Relaxed structures: Nd2V2O7

Biaxial strain was applied to Nd2V2O7 in the (001) plane. Positive strain is tensile. Indices refer to the conventional cell of the ordered crystal (Fd-3m). The atoms and the rest of the lattice relaxed, so that the only stress is the imposed one.

Nd2V2O7 (Fd-3m), spin-polarized, relaxed in PBEsol (VASP):
{"group": "Fd-3m", "origin": 2, "cell": {"a": 10.104}, "sites": [["Nd", "16d", 0, 0, 0.5], ["O", "8b", 0.125, 0.125, 0.625], ["O", "48f", 0.0734, 0.375, 0.375], ["V", "16c", 0, 0, 0]]}

Nd2V2O7 (Fd-3m), -3% biaxial strain in the (001) plane, spin-polarized, relaxed in PBEsol (VASP):
{"group": "I4_1/amd", "origin": 2, "cell": {"a": 6.93, "c": 10.369}, "sites": [["Nd", "8c", 0, 0, 0], ["O", "4a", 0, 0.25, 0.875], ["O", "8e", 0, 0.25, 0.1763], ["O", "16g", 0.1994, 0.0506, 0.375], ["V", "8d", 0, 0, 0.5]]}

Nd2V2O7 (Fd-3m), +1.5% biaxial strain in the (001) plane, spin-polarized, relaxed in PBEsol (VASP):
{"group": "I4_1/amd", "origin": 2, "cell": {"a": 7.252, "c": 9.968}, "sites": [["Nd", "8c", 0, 0, 0], ["O", "4a", 0, 0.25, 0.875], ["O", "8e", 0, 0.25, 0.1759], ["O", "16g", 0.1981, 0.0519, 0.375], ["V", "8d", 0, 0, 0.5]]}

Nd2V2O7 (Fd-3m), +3% biaxial strain in the (001) plane, spin-polarized, relaxed in PBEsol (VASP):
{"group": "I4_1/amd", "origin": 2, "cell": {"a": 7.359, "c": 9.845}, "sites": [["Nd", "8c", 0, 0, 0], ["O", "4a", 0, 0.25, 0.875], ["O", "8e", 0, 0.25, 0.1757], ["O", "16g", 0.197, 0.053, 0.375], ["V", "8d", 0, 0, 0.5]]}

Nd2V2O7 (Fd-3m), +3% biaxial strain in the (001) plane, other dimensions held, spin-polarized, relaxed in PBEsol (VASP):
{"group": "I4_1/amd", "origin": 2, "cell": {"a": 7.359, "c": 10.104}, "sites": [["Nd", "8c", 0, 0, 0], ["O", "4a", 0, 0.25, 0.875], ["O", "8e", 0, 0.25, 0.1763], ["O", "16g", 0.1964, 0.0536, 0.375], ["V", "8d", 0, 0, 0.5]]}
